Relaxed structures: ZnO

The crystal structure of ZnO was changed from zinc blende to rocksalt, wurtzite or P63/mmc. The composition was held, and the atoms and the lattice relaxed within each structure's symmetry.

ZnO (F-43m), relaxed in PBE+D3(BJ) (VASP):
{"group": "F-43m", "cell": {"a": 4.595}, "sites": [["O", "4c", 0.25, 0.25, 0.25], ["Zn", "4a", 0, 0, 0]]}

ZnO (Fm-3m), relaxed in PBE+D3(BJ) (VASP):
{"group": "Fm-3m", "cell": {"a": 4.302}, "sites": [["O", "4b", 0, 0, 0.5], ["Zn", "4a", 0, 0, 0]]}

ZnO (P63mc), relaxed in PBE+D3(BJ) (VASP):
{"group": "P6_3mc", "cell": {"a": 3.263, "c": 5.269}, "sites": [["O", "2b", "1/3", "2/3", 0.3796], ["Zn", "2b", "1/3", "2/3", 0.0007]]}

ZnO (P63/mmc), unstable to distortion according to a learned potential, relaxed in LDA (GPAW):
{"group": "P6_3/mmc", "cell": {"a": 3.19, "c": 5.829}, "sites": [["O", "2c", "1/3", "2/3", 0.25], ["Zn", "2b", 0, 0, 0.25]]}

ZnO (P63/mmc), unstable to distortion according to a learned potential, relaxed in r2SCAN+D3(BJ) (GPAW):
{"group": "P6_3/mmc", "cell": {"a": 3.236, "c": 6.004}, "sites": [["O", "2c", "1/3", "2/3", 0.25], ["Zn", "2b", 0, 0, 0.25]]}
